Relaxed structures: Hf2Ni2Ga

Films of Hf2Ni2Ga were cut with (100) or (101) faces. Each has the bulk's composition, and bare surfaces. Indices refer to the conventional cell of the ordered crystal (P4/mbm). The in-plane lattice was held at the bulk's, and all atoms relaxed.

Hf2Ni2Ga (P4/mbm), relaxed in PBEsol:
{"group": "P4/mbm", "cell": {"a": 6.861, "c": 3.275}, "sites": [["Ga", "2b", 0, 0, 0.5], ["Hf", "4g", 0.1718, 0.6718, 0], ["Ni", "4h", 0.1266, 0.3734, 0.5]]}

The (100) surface of Hf2Ni2Ga (P4/mbm), 10.3 Å film, relaxed in r2SCAN:
15
Lattice="6.9065 0 0 0 3.2819 0 0 0 22.22" pbc="T T F"
Hf 4.704 0 6.664
Ni 2.58 1.641 6.782
Ga 0.066 1.641 7.695
Ni 4.348 1.641 8.475
Hf 2.275 0 8.828
Hf 5.712 0 9.955
Ni 0.882 1.641 10.235
Ga 3.453 1.641 11.11
Ni 6.025 1.641 11.985
Hf 1.194 0 12.265
Hf 4.631 0 13.392
Ni 2.559 1.641 13.745
Ga 6.841 1.641 14.525
Ni 4.327 1.641 15.438
Hf 2.202 0 15.556

The (100) surface of Hf2Ni2Ga (P4/mbm), 10.3 Å film, relaxed in PBEsol:
15
Lattice="6.8615 0 0 0 3.2749 0 0 0 22.22" pbc="T T F"
Hf 4.658 0 6.681
Ni 2.544 1.637 6.817
Ga 0.061 1.637 7.718
Ni 4.317 1.637 8.487
Hf 2.261 0 8.848
Hf 5.675 0 9.956
Ni 0.874 1.637 10.242
Ga 3.431 1.637 11.11
Ni 5.987 1.637 11.978
Hf 1.186 0 12.264
Hf 4.601 0 13.372
Ni 2.545 1.637 13.733
Ga 6.8 1.637 14.502
Ni 4.317 1.637 15.403
Hf 2.203 0 15.539

The (101) surface of Hf2Ni2Ga (P4/mbm), 11.8 Å film, relaxed in r2SCAN:
40
Lattice="6.9065 0 0 0 7.6466 0 0 0 24.3585" pbc="T T F"
Hf 5.705 1.989 6.676
Ni 2.353 6.534 6.701
Ga 6.876 7.02 7.127
Ni 4.378 0.071 7.352
Hf 1.259 4.402 7.619
Ni 0.927 1.692 7.892
Hf 4.609 5.244 8.001
Ga 3.397 2.443 8.394
Ni 6.065 3.269 8.673
Hf 2.273 7.362 9.013
Hf 5.71 0.694 9.496
Ni 2.601 4.695 9.671
Ga 0.006 5.57 9.962
Ni 4.345 6.294 10.333
Hf 1.133 2.746 10.426
Hf 4.721 3.707 10.904
Ni 0.887 0.197 11.135
Ga 3.479 1.005 11.458
Ni 6.052 1.738 11.94
Hf 2.288 5.894 11.951
Ni 2.599 3.35 12.418
Hf 5.741 6.841 12.408
Ga 0.026 4.083 12.901
Ni 4.34 4.892 13.223
Hf 1.268 1.381 13.455
Hf 4.586 2.343 13.933
Ni 0.891 6.441 14.025
Ga 3.46 7.165 14.396
Ni 6.054 0.393 14.687
Hf 2.257 4.394 14.863
Hf 5.726 5.373 15.345
Ni 2.612 1.819 15.685
Ga 6.85 2.646 15.964
Hf 1.155 7.491 16.357
Ni 4.381 3.396 16.467
Hf 4.712 0.687 16.739
Ni 0.924 5.017 17.006
Ga 3.423 5.715 17.231
Hf 2.252 3.099 17.683
Ni 5.806 6.201 17.658

The (101) surface of Hf2Ni2Ga (P4/mbm), 11.8 Å film, relaxed in PBEsol:
40
Lattice="6.8615 0 0 0 7.6029 0 0 0 24.3585" pbc="T T F"
Hf 5.667 1.999 6.699
Ni 2.342 6.485 6.721
Ga 6.827 6.973 7.146
Ni 4.342 0.076 7.368
Hf 1.243 4.367 7.635
Ni 0.926 1.678 7.915
Hf 4.582 5.205 8.01
Ga 3.37 2.42 8.411
Ni 6.03 3.24 8.716
Hf 2.26 7.318 9.027
Hf 5.675 0.684 9.5
Ni 2.585 4.676 9.668
Ga 0.007 5.534 9.974
Ni 4.316 6.257 10.336
Hf 1.14 2.728 10.44
Hf 4.685 3.683 10.907
Ni 0.88 0.196 11.135
Ga 3.453 0.996 11.46
Ni 6.015 1.732 11.924
Hf 2.267 5.861 11.955
Ni 2.584 3.328 12.434
Hf 5.698 6.802 12.404
Ga 0.022 4.063 12.899
Ni 4.311 4.864 13.224
Hf 1.254 1.377 13.451
Hf 4.571 2.331 13.919
Ni 0.885 6.406 14.022
Ga 3.438 7.128 14.384
Ni 6.016 0.383 14.691
Hf 2.244 4.376 14.859
Hf 5.691 5.345 15.332
Ni 2.599 1.82 15.642
Ga 6.801 2.64 15.948
Hf 1.152 7.457 16.349
Ni 4.357 3.381 16.444
Hf 4.674 0.693 16.724
Ni 0.911 4.983 16.991
Ga 3.397 5.69 17.212
Ni 5.773 6.177 17.637
Hf 2.236 3.06 17.66
